Relaxed structures: Sn2GeSiO8

In Sn2GeSiO8, one Sn atom in 6 was replaced by In, Sb or Bi. All runs used one cell of 36 atoms, in which the atoms and the lattice relaxed.

Sn2GeSiO8 (C2/m), relaxed in LDA (VASP):
{"group": "C2/m", "cell": {"a": 8.994, "b": 5.985, "c": 4.519, "beta": 91.08}, "sites": [["Ge", "2b", 0, 0.5, 0], ["O", "4i", 0.14, 0.5, 0.2992], ["O", "4i", 0.1438, 0, 0.2781], ["O", "8j", 0.0907, 0.2374, 0.8214], ["Si", "2a", 0, 0, 0], ["Sn", "4f", 0.25, 0.25, 0.5]]}

In substituting for Sn in Sn2GeSiO8 (C2/m), 1 in 6, relaxed in LDA (VASP):
36
Lattice="-4.4757 2.9946 -4.486 4.5691 2.9855 -4.5851 0.0558 -5.9851 -4.5388" pbc="T T T"
O -1.206 -0.004 -10.309
O 0.878 -1.427 -9.856
O 0.9 1.387 -9.9
Si 0.087 -0.029 -9.061
Ge 0.101 2.97 -9.064
O 3.785 -1.566 -8.309
O -0.746 1.393 -8.257
O -0.751 -1.427 -8.227
O -0.72 4.545 -8.235
O -3.171 -2.951 -7.814
O 1.385 -0.001 -7.822
O 1.339 2.943 -7.761
O 1.369 -2.993 -7.736
O -3.184 -0.001 -7.679
Sn -2.208 -1.515 -6.773
Sn 2.338 -1.493 -6.831
Sn -2.189 1.488 -6.779
Sn 2.357 1.51 -6.837
O 3.333 -0.004 -5.931
O -1.219 2.987 -5.874
O -1.19 -2.948 -5.849
O -1.236 -0.004 -5.788
O 3.32 2.946 -5.796
O 0.869 -4.55 -5.375
O 0.895 -1.398 -5.353
O 0.9 1.422 -5.383
O -3.636 1.561 -5.301
Ge 0.048 -2.975 -4.546
Si 0.062 0.024 -4.549
Ge 0.047 2.99 -4.536
O -0.729 1.422 -3.754
O -0.751 -1.392 -3.71
O 1.355 -0.001 -3.301
Sn 2.285 1.493 -2.293
In -2.238 1.497 -2.243
Si 0 0 0

Sb substituting for Sn in Sn2GeSiO8 (C2/m), 1 in 6, relaxed in LDA (VASP):
36
Lattice="-4.4824 3.0054 -4.5042 4.5478 3.0083 -4.5678 0.0298 -6.0156 -4.5373" pbc="T T T"
O -1.224 -0.003 -10.321
O 0.899 -1.429 -9.909
O 0.891 1.426 -9.891
Si 0.054 0.02 -9.07
Ge 0.049 3.015 -9.093
O 3.763 -1.597 -8.283
O -0.749 -1.419 -8.262
O -0.755 1.428 -8.251
O -0.761 4.602 -8.262
O -3.145 -3.018 -7.783
O 1.354 -0.009 -7.839
O 1.314 -3.012 -7.724
O -3.187 -0.001 -7.682
O 1.319 3.029 -7.724
Sn -2.192 -1.491 -6.778
Sn 2.302 -1.511 -6.824
Sn -2.207 1.509 -6.785
Sn 2.287 1.489 -6.831
O -1.224 -3.031 -5.885
O 3.282 -0.001 -5.927
O -1.219 3.01 -5.885
O -1.259 0.007 -5.77
O 3.24 3.017 -5.826
O 0.85 -1.43 -5.359
O 0.857 -4.604 -5.347
O 0.845 1.417 -5.347
O -3.667 1.595 -5.326
Ge 0.046 -3.017 -4.516
Si 0.042 -0.022 -4.539
Ge 0.033 3.007 -4.536
O -0.795 -1.428 -3.718
O -0.804 1.427 -3.7
O 1.319 0.001 -3.288
Sb -2.241 1.503 -2.252
Sn 2.274 1.504 -2.284
Si 0 0 0

Bi substituting for Sn in Sn2GeSiO8 (C2/m), 1 in 6, spin-polarized, relaxed in LDA (VASP):
36
Lattice="-4.4873 3.0162 -4.507 4.5748 3.0134 -4.5961 0.0464 -6.0375 -4.5568" pbc="T T T"
O -1.224 -0.008 -10.36
O 0.843 -1.438 -9.871
O 0.891 1.402 -9.928
Si 0.042 -0.004 -9.077
Ge 0.063 2.994 -9.121
O 3.762 -1.577 -8.367
O -0.774 -1.434 -8.262
O -0.775 1.409 -8.291
O -0.711 4.579 -8.252
O 1.365 -0.022 -7.852
O 1.356 -3.027 -7.772
O -3.187 -2.917 -7.845
O 1.301 2.913 -7.791
O -3.2 0.017 -7.685
Sn 2.332 -1.525 -6.87
Sn 2.345 1.467 -6.881
Sn -2.211 -1.475 -6.779
Sn -2.198 1.517 -6.79
O 3.334 -0.024 -5.974
O -1.167 -2.921 -5.869
O -1.222 3.019 -5.888
O -1.231 0.014 -5.808
O 3.321 2.909 -5.815
O 0.845 -4.587 -5.408
O 0.909 -1.417 -5.369
O 0.908 1.426 -5.398
O -3.628 1.569 -5.292
Si 0.092 -0.004 -4.583
Ge 0.044 3.015 -4.552
Ge 0.07 -3.002 -4.539
O -0.709 1.43 -3.789
O -0.757 -1.41 -3.732
O 1.358 0 -3.3
Bi -2.244 1.508 -2.254
Sn 2.287 1.507 -2.298
Si 0 0 0
